Relaxed structures: Sn2Sb2Se5

In Sn2Sb2Se5, a fraction x of the Sb atoms was replaced by In. Every composition used one cell of 18 atoms with 4 of these sites, and the atoms and the lattice relaxed.

Sn2InSbSe5 (Cm), relaxed in PBEsol (VASP):
{"group": "Cm", "cell": {"a": 12.83, "b": 5.826, "c": 9.09, "beta": 134.56}, "sites": [["In", "2a", 0.1105, 0, 0.4154], ["Sb", "2a", 0.3969, 0.5, 0.5825], ["Se", "2a", 0.0074, 0, 0.023], ["Se", "2a", 0.1054, 0.5, 0.4008], ["Se", "2a", 0.1936, 0, 0.7852], ["Se", "2a", 0.3144, 0.5, 0.2165], ["Se", "2a", 0.3925, 0, 0.5899], ["Sn", "2a", 0.2901, 0, 0.1864], ["Sn", "2a", 0.4892, 0, 0.0004]]}

Sn2In2Se5 (Cm), relaxed in PBEsol (VASP):
{"group": "Cm", "cell": {"a": 12.712, "b": 5.794, "c": 8.95, "beta": 134.65}, "sites": [["In", "2a", 0.1907, 0.5, 0.5859], ["In", "2a", 0.3075, 0, 0.4042], ["Se", "2a", 0.001, 0, 0.998], ["Se", "2a", 0.1021, 0.5, 0.7919], ["Se", "2a", 0.2031, 0, 0.5917], ["Se", "2a", 0.2994, 0.5, 0.4133], ["Se", "2a", 0.4023, 0, 0.2101], ["Sn", "2a", 0.1032, 0, 0.8079], ["Sn", "2a", 0.4908, 0, 0.997]]}
